Monoclinic LiInSeS from first principles

This crystal was modelled from CuInSe2 (I-42d) by replacing 50% of the Se by S in an ordered pattern, then replacing Cu by Li.

PBEsol: plane-wave DFT (GPAW), gave the structure
PET-OMAD-S: machine-learned potential, relaxed for itself

Computing times, on virtual CPUs of a shared server
Method | k-points | Work | Runs | Total CPU time
PBEsol (GPAW) | 6×6×6 | 4 cells of 8 atoms, relaxed | 35 | 5 h
PET-OMAD-S | n/a | 4 cells of 8 atoms, relaxed, some with phonons and elastic constants | 213 | 5.2 min
This crystal was computed as one of a series. A total includes any relaxation, mostly from another method's geometry, and further runs for band edges, spin states, other properties or references, whose cells and meshes can differ.

The formation energy's elemental references include the S8 molecule.

data_LiInSeS
_symmetry_space_group_name_H-M 'Cc'
_symmetry_Int_Tables_number 9
_cell_length_a 8.24
_cell_length_b 8.241
_cell_length_c 6.996
_cell_angle_alpha 90
_cell_angle_beta 125.54
_cell_angle_gamma 90
loop_
_atom_site_label
_atom_site_fract_x
_atom_site_fract_y
_atom_site_fract_z
Li1 0.1339 0.1389 0.5005
Se1 0.0027 0.1177 0.7505
S1 0.4954 0.1244 0.7493
In1 0.118 0.6213 0.4997

Li has 2 S at 2.42 to 2.43 and 2 Se at 2.54 to 2.55 Å; In has 2 S at 2.47 to 2.48 and 2 Se at 2.58 Å.

Property | PBEsol | PET-OMAD-S
Band gap (eV) | 1.79 | n/a
Formation energy (eV/atom) | −0.895 | −0.892
Volume per atom (Å³) | 24.16 | 24.04
Bulk modulus (GPa) | n/a | 36
Harmonic-mean electron mass (m_e) | 0.243 | n/a
Harmonic-mean hole mass (m_e) | 0.50 | n/a

In PBEsol the gap is direct; the valence edge is mainly Se p and S p.

At 0 K, PET-OMAD-S finds no imaginary vibration in a supercell of 64 atoms.